Relaxed structures: TaSTe

A second layer was laid on a sheet of TaSTe, in different stackings. The atoms and the in-plane lattice relaxed, and the threefold axis kept the layers from sliding.

A sheet of TaSTe, relaxed in PBE+D3(BJ) (VASP):
3
Lattice="3.4951 0 0 -1.7476 3.0269 0 0 0 16.39" pbc="T T F"
S 1.748 1.009 6.517
Ta 0 0 7.932
Te 0 2.018 9.88

A sheet of TaSTe, two layers, parallel, S over S, relaxed in PBE+D3(BJ) (VASP):
6
Lattice="3.4834 0 0 -1.7417 3.0167 0 0 0 22.7254" pbc="T T F"
S 0 0 6.544
Ta 0 2.011 7.972
Te 1.742 1.006 9.918
S 0 0 12.803
Ta 0 2.011 14.228
Te 1.742 1.006 16.18

A sheet of TaSTe, two layers, parallel, S over Ta, relaxed in PBE+D3(BJ) (VASP):
6
Lattice="3.4813 0 0 -1.7406 3.0149 0 0 0 22.7254" pbc="T T F"
S 0 0 6.472
Ta 0 2.01 7.899
Te 1.741 1.005 9.85
S 0 2.01 12.872
Ta 1.741 1.005 14.301
Te 0 0 16.25

A sheet of TaSTe, two layers, turned 180°, S over S, relaxed in PBE+D3(BJ) (VASP):
6
Lattice="3.4828 0 0 -1.7414 3.0162 0 0 0 22.7254" pbc="T T F"
S 0 0 6.502
Ta 0 2.011 7.929
Te 1.741 1.005 9.876
S 0 0 12.843
Ta 1.741 1.005 14.273
Te 0 2.011 16.221

A sheet of TaSTe, two layers, turned 180°, S over Te, relaxed in PBE+D3(BJ) (VASP):
6
Lattice="3.4856 0 0 -1.7428 3.0186 0 0 0 23.4254" pbc="T T F"
S 0 0 6.582
Ta 0 2.012 8.007
Te 1.743 1.006 9.955
S 1.743 1.006 13.471
Ta 0 2.012 14.889
Te 0 0 16.841
